Relaxed structures: TiAl3

The outermost plane of Al on both faces of a (100) film of TiAl3 was replaced by Co, Ga or Ag. The film has 20 atoms in its cell. They relaxed, at the in-plane lattice that an earlier step gave it.

A (100) film of TiAl3, about 10 Å thick, relaxed in PBE (VASP):
20
Lattice="3.8459 0 0 0 8.6126 0 0 0 20.6918" pbc="T T F"
Al 0 2.186 6.447
Al 0 6.426 6.447
Al 1.923 0 6.533
Ti 1.923 4.306 6.493
Ti 0 0 8.446
Al 1.923 2.152 8.386
Al 0 4.306 8.396
Al 1.923 6.461 8.386
Al 1.923 0 10.346
Al 0 2.16 10.346
Ti 1.923 4.306 10.346
Al 0 6.453 10.346
Ti 0 0 12.245
Al 1.923 2.152 12.306
Al 0 4.306 12.295
Al 1.923 6.461 12.306
Al 1.923 0 14.159
Al 0 2.186 14.245
Ti 1.923 4.306 14.199
Al 0 6.426 14.245

A (100) film of TiAl3, about 10 Å thick, with Co for the outermost Al, spin-polarized, relaxed in PBE (VASP):
20
Lattice="3.8459 0 0 0 8.6126 0 0 0 20.7984" pbc="T T F"
Ti 1.923 4.306 6.609
Co 0 2.392 6.925
Co 0 6.22 6.925
Co 1.923 0 6.985
Ti 0 0 8.308
Al 1.923 2.155 8.351
Al 1.923 6.458 8.351
Al 0 4.306 8.466
Al 1.923 0 10.399
Al 0 2.142 10.399
Ti 1.923 4.306 10.399
Al 0 6.47 10.399
Al 0 4.306 12.333
Al 1.923 2.155 12.448
Al 1.923 6.458 12.448
Ti 0 0 12.491
Co 1.923 0 13.813
Co 0 2.392 13.873
Co 0 6.22 13.873
Ti 1.923 4.306 14.19

A (100) film of TiAl3, about 10 Å thick, with Ga for the outermost Al, relaxed in PBE (VASP):
20
Lattice="3.8459 0 0 0 8.6126 0 0 0 20.7984" pbc="T T F"
Ga 0 2.275 6.513
Ga 0 6.337 6.513
Ga 1.923 0 6.57
Ti 1.923 4.306 6.571
Al 1.923 2.163 8.443
Al 1.923 6.449 8.443
Ti 0 0 8.473
Al 0 4.306 8.493
Al 1.923 0 10.399
Al 0 2.147 10.399
Ti 1.923 4.306 10.399
Al 0 6.466 10.399
Ti 0 0 12.325
Al 0 4.306 12.305
Al 1.923 2.163 12.355
Al 1.923 6.449 12.355
Ga 1.923 0 14.228
Ti 1.923 4.306 14.227
Ga 0 2.275 14.286
Ga 0 6.337 14.286

A (100) film of TiAl3, about 10 Å thick, with Ag for the outermost Al, spin-polarized, relaxed in PBE (VASP):
20
Lattice="3.8459 0 0 0 8.6126 0 0 0 20.7984" pbc="T T F"
Ag 1.923 0 6.401
Ag 0 2.16 6.5
Ag 0 6.452 6.5
Ti 1.923 4.306 6.622
Ti 0 0 8.496
Al 1.923 2.138 8.491
Al 0 4.306 8.481
Al 1.923 6.474 8.491
Al 1.923 0 10.399
Al 0 2.127 10.399
Ti 1.923 4.306 10.399
Al 0 6.486 10.399
Ti 0 0 12.302
Al 1.923 2.138 12.308
Al 0 4.306 12.317
Al 1.923 6.474 12.308
Ti 1.923 4.306 14.176
Ag 0 2.16 14.299
Ag 0 6.452 14.299
Ag 1.923 0 14.397
